Computed properties of Mg2Zn2SeTe3 (Cm)

This crystal was built from Mg2Zn2STe3 (Cm; itself made from ZnTe by substitution) by replacing S by Se.

Structure relaxed by r2SCAN in our DFT code. Also run on that structure: the hybrid HSE06 (VASP). Relaxed separately: PBEsol (our DFT code) and the machine-learned potential MACE-MPA-0.

Computing times, on virtual CPUs of a shared AMD EPYC server
Method | k-points | One run
r2SCAN (our DFT code) | 6×6×4 | 2.1 min on 1 CPU
PBEsol (our DFT code) | 6×6×4 | 80 s on 1 CPU
r2SCAN+D3(BJ)-ATM (our DFT code) | 6×6×4 | 62 s on 1 CPU
HSE06 (VASP) | 4×4×2 | not given
B3LYP (our DFT code) | 4×4×2 | 68 s on 2 CPUs
MACE-MPA-0 | n/a | under 1 s on 1 CPU
One run is the wall time to compute the 8-atom cell from scratch, at fixed geometry with those k-points, plus any analysis of its bands, orbitals and charges, which differs between methods.

Spin-orbit coupling is left out of the properties listed below, though the crystal holds Te.

The crystal is monoclinic, Cm (No. 8), with a = 14.517 Å, b = 4.345 Å, c = 7.565 Å, β = 100.2°. Its sites are Mg 2a (0.1096, 0, 0.367), 2a (0.8789, 0, 0.612); Se 2a (0.9296, 0, 0.299); Zn 2a (0.6309, 0, 0.881), 2a (0.3782, 0, 0.133); Te 2a (0.6840, 0, 0.567), 2a (0.4455, 0, 0.828), 2a (0.1933, 0, 0.063). Mg has 1 Se at 2.57 to 2.60 and 3 Te at 2.75 to 2.79 Å.

At 0 K, r2SCAN finds no imaginary vibration at the zone centre.

Band gap (eV): r2SCAN gives 1.84, HSE06 gives 2.22, PBEsol gives 1.25
Formation energy (eV/atom): r2SCAN gives −0.867, PBEsol gives −0.666, MACE-MPA-0 gives −0.747
Volume per atom (Å³): r2SCAN gives 29.35, PBEsol gives 28.85, MACE-MPA-0 gives 30.36
Mean static permittivity: r2SCAN gives 8.9
Bulk modulus (GPa): PBEsol gives 45, MACE-MPA-0 gives 42
Harmonic-mean electron mass (m_e): r2SCAN gives 0.182, PBEsol gives 0.138
Harmonic-mean hole mass (m_e): r2SCAN gives 0.36, PBEsol gives 0.29

In r2SCAN the gap is direct; the valence edge is mainly Te p.